Relaxed structures: Si4GeC3

In Si4GeC3, one C atom in 12 was replaced by H or N. All runs used one cell of 32 atoms, in which the atoms and the lattice relaxed.

H substituting for C in Si4GeC3 (P-43m), 1 in 12, relaxed in PBEsol (VASP):
{"group": "Fmm2", "cell": {"a": 12.793, "b": 12.854, "c": 9.773}, "sites": [["C", "4a", 0, 0, 0.2545], ["C", "8b", 0.25, 0.25, 0.2532], ["C", "16e", 0.1273, 0.1282, 0.022], ["C", "16e", 0.1291, 0.1276, 0.4864], ["Ge", "8c", 0, 0.2234, 0.7575], ["Ge", "8d", 0.2182, 0, 0.7567], ["H", "4a", 0, 0, 0.6429], ["Si", "8c", 0, 0.1192, 0.5736], ["Si", "8c", 0, 0.1239, 0.1311], ["Si", "8d", 0.0968, 0, 0.9288], ["Si", "8d", 0.1249, 0, 0.3766], ["Si", "16e", 0.1407, 0.2433, 0.8894], ["Si", "16e", 0.2451, 0.138, 0.6208]]}

N substituting for C in Si4GeC3 (P-43m), 1 in 12, relaxed in PBEsol (VASP):
{"group": "I-42m", "cell": {"a": 9.274, "c": 9.33}, "sites": [["C", "2b", 0, 0, 0.5], ["C", "4c", 0, 0.5, 0], ["C", "16j", 0.0006, 0.2494, 0.2499], ["Ge", "8i", 0.2484, 0.2484, 0.0009], ["N", "2a", 0, 0, 0], ["Si", "8i", 0.1134, 0.1134, 0.8603], ["Si", "8i", 0.1138, 0.1138, 0.3635], ["Si", "16j", 0.1127, 0.387, 0.1369]]}
